Relaxed structures: Hf4SSe6Te

In Hf4SSe6Te, one Se atom in 12 (site 4 of 6) was replaced by P, Cl or Br. All runs used one cell of 24 atoms, in which the atoms and the lattice relaxed.

P substituting for Se (site 4 of 6) in Hf4SSe6Te (Pm), 1 in 12, relaxed in PBE+D3(BJ) (GPAW):
24
Lattice="6.4206 3.7039 0.0108 -6.4206 3.7039 -0.0108 0.0208 3.7039 12.1762" pbc="T T T"
Se 1.082 1.841 1.514
Se -2.152 3.704 1.472
Se 4.281 3.704 1.531
Se 1.082 5.567 1.514
Te -1.062 5.547 4.318
Te 5.358 5.564 4.329
Se 2.144 3.704 4.6
Se 2.152 7.408 4.589
Hf 0.025 3.704 6.244
Hf -3.231 5.554 6.194
Hf 3.189 5.557 6.205
Hf 0.028 7.408 6.215
Se -2.143 3.704 7.776
Se -5.35 5.543 7.789
Se 1.07 5.569 7.8
Se -2.128 7.408 7.758
Se -4.268 7.408 10.489
P 2.166 7.408 10.601
S -1.031 5.543 10.675
S -1.031 9.272 10.675
Hf 3.23 5.602 12.04
Hf 0.063 7.408 12.032
Hf 3.23 9.214 12.04
Hf 0.005 3.704 12.079

Cl substituting for Se (site 4 of 6) in Hf4SSe6Te (Pm), 1 in 12, relaxed in PBE+D3(BJ) (GPAW):
24
Lattice="6.4124 3.6923 0.0144 -6.4124 3.6923 -0.0144 0.0277 3.6923 12.3432" pbc="T T T"
Se 1.081 1.861 1.495
Se 4.24 3.692 1.519
Se 1.081 5.523 1.495
Se -2.154 3.692 1.56
Te -1.057 5.538 4.376
Te 5.355 5.539 4.39
Se 2.173 3.692 4.667
Se 2.167 7.385 4.663
Hf 0.04 3.692 6.28
Hf -3.217 5.542 6.267
Hf 3.195 5.535 6.281
Hf 0.05 7.385 6.281
Se -2.101 3.692 7.84
Se -2.105 7.385 7.836
Se -5.343 5.538 7.856
Se 1.069 5.538 7.87
Se -4.242 7.385 10.641
S -1.046 5.55 10.828
Cl 2.163 7.385 10.767
S -1.046 9.219 10.828
Hf 0.004 3.692 12.248
Hf -3.137 5.585 12.262
Hf -0.056 7.385 12.279
Hf -3.137 9.184 12.262

Br substituting for Se (site 4 of 6) in Hf4SSe6Te (Pm), 1 in 12, relaxed in PBE+D3(BJ) (GPAW):
24
Lattice="6.4281 3.7011 0.0159 -6.4281 3.7011 -0.0159 0.0307 3.7011 12.4015" pbc="T T T"
Se 1.081 1.865 1.51
Se 4.249 3.701 1.537
Se 1.081 5.537 1.51
Se -2.16 3.701 1.599
Te 5.371 5.545 4.413
Te -1.057 5.558 4.397
Se 2.181 3.701 4.687
Se 2.179 7.402 4.691
Hf 0.05 3.701 6.287
Hf -3.222 5.552 6.286
Hf 3.206 5.551 6.302
Hf 0.047 7.402 6.304
Se -2.1 3.701 7.85
Se 1.071 5.543 7.884
Se -5.357 5.56 7.868
Se -2.107 7.402 7.856
Se -4.25 7.402 10.722
Br 2.171 7.402 10.681
S -1.047 5.565 10.914
S -1.047 9.239 10.914
Hf 0.005 3.701 12.324
Hf -3.138 5.609 12.351
Hf -0.066 7.402 12.368
Hf -3.138 9.195 12.351
